Computed properties of Cs3La3Si2Cl4 (Cc)

Cs3La3Si2Cl4 was derived from Cs3La3Si2I4 (Cc; itself made from Ba3SiI2 by substitution) by replacing I by Cl.

How was it computed?
PBE: plane-wave DFT (our DFT code), gave the structure
HSE06@PBE: hybrid DFT (GPAW), at the PBE geometry
PET-OMat-S+D3(BJ): machine-learned potential, relaxed for itself

Computing times, on virtual CPUs of a shared Intel Xeon (Granite Rapids) server
Method | k-points | One run
PBE (our DFT code) | 3×3×2 | 4.7 min on 2 CPUs
r2SCAN (our DFT code) | 3×3×2 | 81 s on 4 CPUs
HSE06@PBE (GPAW) | 2×2×1 | not given
PET-OMat-S+D3(BJ) | n/a | under 1 s on 1 CPU
One run is the wall time to compute the 24-atom cell from scratch, at fixed geometry with those k-points, plus any analysis of its bands, orbitals and charges, which differs between methods.

Where are the atoms?
data_Cs3La3Si2Cl4
_symmetry_space_group_name_H-M 'Cc'
_symmetry_Int_Tables_number 9
_cell_length_a 9.325
_cell_length_b 13.782
_cell_length_c 15.018
_cell_angle_alpha 90
_cell_angle_beta 102.8
_cell_angle_gamma 90
loop_
_atom_site_label
_atom_site_fract_x
_atom_site_fract_y
_atom_site_fract_z
Si1 0.4386 0.625 0.1618
Si2 0.2274 0.3821 0.3274
Cl1 0.2153 0.1255 0.7739
Cl2 0.1169 0.4327 0.0525
Cl3 0.225 0.145 0.5169
Cl4 0.435 0.2245 0.0962
Cs1 0.3365 0.1212 0.3089
Cs2 0.3249 0.6419 0.3805
Cs3 0.1371 0.096 0.9879
La1 0.4637 0.1659 0.6866
La2 0.398 0.417 0.1902
La3 0.1817 0.6447 0.0172

What is known of its stability?
At 0 K, PBE finds no imaginary vibration at the zone centre.

What does the calculation predict?
Property | PBE | HSE06@PBE | PET-OMat-S+D3(BJ)
Band gap (eV) | 0.77 | 1.29 | n/a
Formation energy (eV/atom) | −1.240 | n/a | −1.345
Volume per atom (Å³) | 39.21 | n/a | 37.20
Bulk modulus (GPa) | 18 | n/a | 20
Harmonic-mean hole mass (m_e) | 2.20 | n/a | n/a
Shear modulus (GPa) | 7 | n/a | 7

In PBE the gap is direct; the conduction edge is mainly La d and Cs s.